Relaxed structures: SnBr2

A uniaxial stress strained SnBr2 along [001]. Positive strain is tensile. The atoms and the rest of the lattice relaxed, so that the only stress is the imposed one.

SnBr2 (Pnma), -3% uniaxial strain along [001], relaxed in r2SCAN+rVV10 (VASP):
{"group": "Pnma", "cell": {"a": 8.733, "b": 4.202, "c": 10.135}, "sites": [["Br", "4c", 0.0085, 0.75, 0.6724], ["Br", "4c", 0.1629, 0.25, 0.9468], ["Sn", "4c", 0.1252, 0.75, 0.1728]]}

SnBr2 (Pnma), -3% uniaxial strain along [001], relaxed in rev-vdW-DF2 (VASP):
{"group": "Pnma", "cell": {"a": 8.648, "b": 4.22, "c": 10.135}, "sites": [["Br", "4c", 0.0089, 0.75, 0.673], ["Br", "4c", 0.165, 0.25, 0.9473], ["Sn", "4c", 0.134, 0.75, 0.1718]]}

SnBr2 (Pnma), -3% uniaxial strain along [001], relaxed in LDA (CP2K):
{"group": "Pnma", "cell": {"a": 8.27, "b": 4.141, "c": 10.052}, "sites": [["Br", "4c", 0.0101, 0.75, 0.6765], ["Br", "4c", 0.1694, 0.25, 0.9477], ["Sn", "4c", 0.1432, 0.75, 0.1673]]}

SnBr2 (Pnma), -1.5% uniaxial strain along [001], relaxed in r2SCAN+rVV10 (VASP):
{"group": "Pnma", "cell": {"a": 8.65, "b": 4.192, "c": 10.292}, "sites": [["Br", "4c", 0.0102, 0.75, 0.6762], ["Br", "4c", 0.1648, 0.25, 0.9475], ["Sn", "4c", 0.1252, 0.75, 0.1705]]}

SnBr2 (Pnma), -1.5% uniaxial strain along [001], relaxed in rev-vdW-DF2 (VASP):
{"group": "Pnma", "cell": {"a": 8.557, "b": 4.208, "c": 10.292}, "sites": [["Br", "4c", 0.0109, 0.75, 0.6767], ["Br", "4c", 0.1672, 0.25, 0.948], ["Sn", "4c", 0.1344, 0.75, 0.1693]]}

SnBr2 (Pnma), -1.5% uniaxial strain along [001], relaxed in LDA (CP2K):
{"group": "Pnma", "cell": {"a": 8.172, "b": 4.136, "c": 10.207}, "sites": [["Br", "4c", 0.0116, 0.75, 0.6811], ["Br", "4c", 0.1723, 0.25, 0.9483], ["Sn", "4c", 0.1444, 0.75, 0.1643]]}

SnBr2 (Pnma), +1.5% uniaxial strain along [001], relaxed in r2SCAN+rVV10 (VASP):
{"group": "Pnma", "cell": {"a": 8.483, "b": 4.185, "c": 10.605}, "sites": [["Br", "4c", 0.0136, 0.75, 0.6846], ["Br", "4c", 0.1693, 0.25, 0.9495], ["Sn", "4c", 0.1252, 0.75, 0.1656]]}

SnBr2 (Pnma), +1.5% uniaxial strain along [001], relaxed in rev-vdW-DF2 (VASP):
{"group": "Pnma", "cell": {"a": 8.383, "b": 4.196, "c": 10.605}, "sites": [["Br", "4c", 0.0144, 0.75, 0.6849], ["Br", "4c", 0.1721, 0.25, 0.95], ["Sn", "4c", 0.1349, 0.75, 0.1639]]}

SnBr2 (Pnma), +1.5% uniaxial strain along [001], relaxed in LDA (CP2K):
{"group": "Pnma", "cell": {"a": 7.995, "b": 4.128, "c": 10.518}, "sites": [["Br", "4c", 0.0145, 0.75, 0.6898], ["Br", "4c", 0.1782, 0.25, 0.9501], ["Sn", "4c", 0.1457, 0.75, 0.1585]]}

SnBr2 (Pnma), +3% uniaxial strain along [001], relaxed in r2SCAN+rVV10 (VASP):
{"group": "Pnma", "cell": {"a": 8.396, "b": 4.184, "c": 10.762}, "sites": [["Br", "4c", 0.015, 0.75, 0.6892], ["Br", "4c", 0.1718, 0.25, 0.9507], ["Sn", "4c", 0.1254, 0.75, 0.1628]]}

SnBr2 (Pnma), +3% uniaxial strain along [001], relaxed in rev-vdW-DF2 (VASP):
{"group": "Pnma", "cell": {"a": 8.291, "b": 4.194, "c": 10.762}, "sites": [["Br", "4c", 0.0161, 0.75, 0.6892], ["Br", "4c", 0.1749, 0.25, 0.9511], ["Sn", "4c", 0.1353, 0.75, 0.1611]]}

SnBr2 (Pnma), +3% uniaxial strain along [001], relaxed in LDA (CP2K):
{"group": "Pnma", "cell": {"a": 7.923, "b": 4.126, "c": 10.673}, "sites": [["Br", "4c", 0.0161, 0.75, 0.6938], ["Br", "4c", 0.1812, 0.25, 0.9512], ["Sn", "4c", 0.1455, 0.75, 0.156]]}

SnBr2 (Pnma), +3% uniaxial strain along [001], other dimensions held, relaxed in r2SCAN+rVV10 (VASP):
{"group": "Pnma", "cell": {"a": 8.566, "b": 4.187, "c": 10.762}, "sites": [["Br", "4c", 0.0158, 0.75, 0.6876], ["Br", "4c", 0.1695, 0.25, 0.9505], ["Sn", "4c", 0.1199, 0.75, 0.1644]]}

SnBr2 (Pnma), +3% uniaxial strain along [001], other dimensions held, relaxed in rev-vdW-DF2 (VASP):
{"group": "Pnma", "cell": {"a": 8.471, "b": 4.2, "c": 10.762}, "sites": [["Br", "4c", 0.0168, 0.75, 0.6876], ["Br", "4c", 0.1726, 0.25, 0.9512], ["Sn", "4c", 0.1282, 0.75, 0.1629]]}

SnBr2 (Pnma), +3% uniaxial strain along [001], other dimensions held, relaxed in LDA (CP2K):
{"group": "Pnma", "cell": {"a": 8.084, "b": 4.132, "c": 10.673}, "sites": [["Br", "4c", 0.0176, 0.75, 0.6926], ["Br", "4c", 0.1787, 0.25, 0.9516], ["Sn", "4c", 0.1386, 0.75, 0.1581]]}
